Relaxed structures: PbCdSn2Se4

The Cd and Sn atoms of PbCdSn2Se4 were arranged in different patterns on the sites that they share. All patterns used one cell of 16 atoms with 6 of these sites, and the atoms and the lattice relaxed.

PbCdSn2Se4 (P-1), relaxed in PBEsol (VASP):
{"group": "P-1", "cell": {"a": 8.349, "b": 8.351, "c": 8.354, "alpha": 60.14, "beta": 60.21, "gamma": 60.2}, "sites": [["Cd", "1d", 0.5, 0, 0], ["Cd", "1h", 0.5, 0.5, 0.5], ["Pb", "1b", 0, 0, 0.5], ["Pb", "1g", 0, 0.5, 0.5], ["Se", "2i", 0.2575, 0.7425, 0.7482], ["Se", "2i", 0.2605, 0.2452, 0.2395], ["Se", "2i", 0.2636, 0.2472, 0.7528], ["Se", "2i", 0.2672, 0.75, 0.2443], ["Sn", "1a", 0, 0, 0], ["Sn", "1c", 0, 0.5, 0], ["Sn", "1e", 0.5, 0.5, 0], ["Sn", "1f", 0.5, 0, 0.5]]}

PbCdSn2Se4 (Imma), relaxed in PBEsol (VASP):
{"group": "Imma", "cell": {"a": 8.348, "b": 8.386, "c": 11.841}, "sites": [["Cd", "4b", 0, 0, 0.5], ["Pb", "4d", 0.25, 0.25, 0.75], ["Se", "8h", 0, 0.0057, 0.2551], ["Se", "8i", 0.239, 0.25, 0.4972], ["Sn", "4a", 0, 0, 0], ["Sn", "4c", 0.25, 0.25, 0.25]]}
